Relaxed structures: Nb5Te4

In Nb5Te4, one Te atom in 12 was replaced by B or N. All runs used one cell of 27 atoms, in which the atoms and the lattice relaxed.

B substituting for Te in Nb5Te4 (I4/m), 1 in 12, relaxed in r2SCAN:
27
Lattice="5.1396 5.1043 5.5328 5.1847 -5.1496 -5.5328 -5.1847 5.1496 -5.5328" pbc="T T T"
Nb 1.989 -1.087 -8.931
B 2.301 0.611 -7.377
Te -0.619 2.963 -7.377
Nb 1.989 -1.087 -5.823
Nb 1.37 1.846 -5.68
Te 4.596 -2.193 -5.528
Te 2.239 4.493 -5.54
Nb -5.168 5.146 -5.532
Nb 0.016 -0.003 -3.689
Te 2.97 0.576 -3.746
Te -0.589 2.956 -3.693
Nb 3.917 3.187 -3.669
Nb 3.236 6.365 -3.686
Nb 6.555 -3.303 -3.541
Nb 1.964 -1.222 -1.844
Nb 8.447 1.209 -1.844
Nb 1.26 1.83 -1.844
Te 5.763 2.105 -1.844
Te 2.156 4.491 -1.844
Nb 5.057 5.102 -1.844
Nb -1.387 8.168 -1.844
Nb 3.917 3.187 -0.019
Nb 3.236 6.365 -0.002
Te 0.604 7.364 0.001
Te 2.97 0.576 0.057
Te 5.789 2.214 1.843
Te 2.239 4.493 1.851

B substituting for Te in Nb5Te4 (I4/m), 1 in 12, relaxed in PBEsol:
27
Lattice="5.1003 5.0541 5.3958 5.137 -5.0908 -5.3958 -5.137 5.0908 -5.3958" pbc="T T T"
B 2.304 0.581 -7.194
Te -0.567 2.955 -7.194
Nb 1.977 -1.134 -5.625
Nb 1.377 1.842 -5.506
Te 4.592 -2.125 -5.401
Te 2.202 4.477 -5.4
Nb -5.117 5.085 -5.397
Nb 0.02 -0.005 -3.596
Te 2.977 0.537 -3.64
Te -0.545 2.966 -3.592
Nb 3.844 3.138 -3.575
Nb 3.192 6.352 -3.61
Nb 6.514 -3.249 -3.487
Nb -3.16 3.957 -3.368
Nb 1.962 -1.27 -1.799
Nb 8.349 1.246 -1.799
Nb 1.3 1.856 -1.799
Te 5.694 2.07 -1.799
Te 2.131 4.5 -1.799
Nb 5.031 5.057 -1.799
Nb -1.396 8.054 -1.799
Te 2.977 0.537 0.043
Nb 3.844 3.138 -0.022
Nb 3.192 6.352 0.013
Te 0.567 7.247 0.005
Te 5.704 2.156 1.794
Te 2.202 4.477 1.803

B substituting for Te in Nb5Te4 (I4/m), 1 in 12, relaxed in r2SCAN+SOC:
27
Lattice="5.1395 5.1062 5.5337 5.185 -5.1519 -5.5337 -5.185 5.1519 -5.5337" pbc="T T T"
Nb 1.988 -1.087 -8.932
B 2.301 0.61 -7.378
Te -0.62 2.966 -7.378
Nb 1.988 -1.087 -5.825
Nb 1.37 1.847 -5.683
Te 4.597 -2.196 -5.529
Te 2.238 4.496 -5.54
Nb -5.168 5.148 -5.532
Nb 0.017 -0.004 -3.691
Te 2.971 0.576 -3.748
Te -0.588 2.956 -3.694
Nb 3.918 3.189 -3.671
Nb 3.236 6.366 -3.685
Nb 6.555 -3.305 -3.54
Nb 1.961 -1.219 -1.845
Nb 8.448 1.208 -1.845
Nb 1.26 1.828 -1.845
Te 5.763 2.105 -1.845
Te 2.155 4.493 -1.845
Nb 5.057 5.104 -1.845
Nb -1.386 8.175 -1.845
Nb 3.918 3.189 -0.019
Nb 3.236 6.366 -0.004
Te 0.603 7.367 0.001
Te 2.971 0.576 0.059
Te 5.788 2.215 1.844
Te 2.238 4.496 1.851

B substituting for Te in Nb5Te4 (I4/m), 1 in 12, relaxed in HSE06:
27
Lattice="5.1123 5.0875 5.4209 5.1507 -5.1261 -5.4209 -5.1507 5.1261 -5.4209" pbc="T T T"
B 2.288 0.593 -7.228
Te -0.579 2.939 -7.228
Nb 1.991 -1.113 -5.661
Nb 1.38 1.856 -5.531
Te 4.583 -2.162 -5.427
Te 2.216 4.49 -5.425
Nb 0.016 -0.003 -3.605
Te 2.975 0.554 -3.646
Te -0.568 2.964 -3.608
Nb 3.862 3.152 -3.594
Nb 3.192 6.379 -3.626
Nb 6.53 -3.27 -3.503
Nb -3.16 4.013 -3.374
Nb 1.994 -1.272 -1.807
Nb 8.361 1.235 -1.807
Nb 1.29 1.873 -1.807
Te 5.724 2.113 -1.807
Te 2.146 4.511 -1.807
Nb 5.03 5.083 -1.807
Nb -1.391 8.119 -1.807
Nb 0.016 -0.003 -0.009
Te 2.975 0.554 0.032
Nb 3.862 3.152 -0.02
Nb 3.192 6.379 0.012
Te 0.583 7.319 0.002
Te 5.734 2.193 1.805
Te 2.216 4.49 1.811

N substituting for Te in Nb5Te4 (I4/m), 1 in 12, relaxed in r2SCAN:
27
Lattice="5.335 5.0548 5.7245 5.3199 -5.0403 -5.7245 -5.3199 5.0403 -5.7245" pbc="T T T"
Nb 0.055 0.052 -11.112
Nb 1.983 -1.107 -9.137
Nb 1.234 1.713 -9.142
N 2.041 0.408 -7.633
Te -0.716 3.104 -7.633
Nb 1.983 -1.107 -6.129
Nb 1.234 1.713 -6.123
Te 2.519 4.361 -5.728
Te 4.687 -2.119 -5.642
Nb 0.055 0.052 -4.153
Te 2.918 0.672 -3.974
Te -0.633 2.921 -3.898
Nb 4.215 3.191 -3.723
Nb 3.422 6.25 -3.686
Nb 1.88 -1.06 -1.908
Nb 8.877 1.235 -1.908
Nb 1.009 1.573 -1.908
Te 6.006 1.918 -1.908
Te 2.252 4.304 -1.908
Nb 5.161 4.975 -1.908
Nb 4.215 3.191 -0.093
Nb 3.422 6.25 -0.13
Te 0.785 7.298 0.074
Te 2.918 0.672 0.157
Te 6.104 2.257 1.834
Te 2.519 4.361 1.911
Nb 4.53 3.592 3.816

N substituting for Te in Nb5Te4 (I4/m), 1 in 12, relaxed in PBEsol:
27
Lattice="5.1643 5.0706 5.3793 5.1593 -5.0661 -5.3793 -5.1593 5.0661 -5.3793" pbc="T T T"
Nb 1.94 -1.142 -8.72
Nb 1.429 1.757 -8.704
N 2.022 0.355 -7.172
Te -0.574 2.964 -7.172
Nb 1.94 -1.142 -5.624
Nb 1.429 1.757 -5.64
Te 4.627 -2.082 -5.37
Te 2.229 4.461 -5.381
Te 3.002 0.569 -3.656
Nb 0.033 0.033 -3.585
Te -0.532 2.984 -3.595
Nb 3.918 3.162 -3.575
Nb 3.258 6.376 -3.613
Nb 1.995 -1.219 -1.793
Nb 8.46 1.301 -1.793
Nb 1.332 1.871 -1.793
Te 5.745 2.025 -1.793
Te 2.171 4.509 -1.793
Nb 5.018 5.036 -1.793
Nb -1.205 8.274 -1.793
Nb 0.033 0.033 -0.001
Nb 3.918 3.162 -0.011
Nb 3.258 6.376 0.027
Te 0.65 7.266 0.01
Te 3.002 0.569 0.07
Te 5.809 2.2 1.783
Te 2.229 4.461 1.795

N substituting for Te in Nb5Te4 (I4/m), 1 in 12, relaxed in r2SCAN+SOC:
27
Lattice="5.3334 5.0571 5.7204 5.319 -5.0433 -5.7204 -5.319 5.0433 -5.7204" pbc="T T T"
Nb 0.057 0.053 -11.1
Nb 1.977 -1.108 -9.128
Nb 1.241 1.719 -9.135
N 2.041 0.409 -7.627
Te -0.717 3.099 -7.627
Nb 1.977 -1.108 -6.126
Nb 1.241 1.719 -6.119
Te 2.519 4.359 -5.721
Te 4.687 -2.121 -5.642
Nb 0.057 0.053 -4.154
Te 2.921 0.67 -3.971
Te -0.632 2.922 -3.892
Nb 4.215 3.192 -3.706
Nb 3.415 6.256 -3.692
Nb 1.885 -1.063 -1.907
Nb 8.871 1.231 -1.907
Nb 1.016 1.571 -1.907
Te 6.01 1.907 -1.907
Te 2.245 4.313 -1.907
Nb 5.156 4.991 -1.907
Nb 4.215 3.192 -0.107
Nb 3.415 6.256 -0.122
Te 0.777 7.301 0.074
Te 2.921 0.67 0.157
Te 6.096 2.258 1.832
Te 2.519 4.359 1.907
Nb 4.529 3.599 3.814

N substituting for Te in Nb5Te4 (I4/m), 1 in 12, relaxed in HSE06:
27
Lattice="5.2624 5.0124 5.6451 5.2519 -5.0026 -5.6451 -5.2519 5.0026 -5.6451" pbc="T T T"
Nb 0.044 0.049 -10.959
Nb 1.98 -1.124 -9.023
Nb 1.265 1.706 -9.016
N 2.034 0.383 -7.527
Te -0.679 3.101 -7.527
Nb 1.98 -1.124 -6.031
Nb 1.265 1.706 -6.037
Te 2.445 4.366 -5.651
Te 4.67 -2.087 -5.567
Nb 0.044 0.049 -4.094
Te 2.906 0.619 -3.916
Te -0.582 2.916 -3.841
Nb 4.095 3.13 -3.695
Nb 3.366 6.245 -3.647
Nb 1.863 -1.082 -1.882
Nb 8.746 1.253 -1.882
Nb 1.052 1.571 -1.882
Te 5.884 1.904 -1.882
Te 2.212 4.309 -1.882
Nb 5.093 4.913 -1.882
Nb 4.095 3.13 -0.068
Nb 3.366 6.245 -0.116
Te 0.745 7.231 0.08
Te 2.906 0.619 0.152
Te 5.997 2.228 1.802
Te 2.445 4.366 1.887
Nb 4.427 3.533 3.763
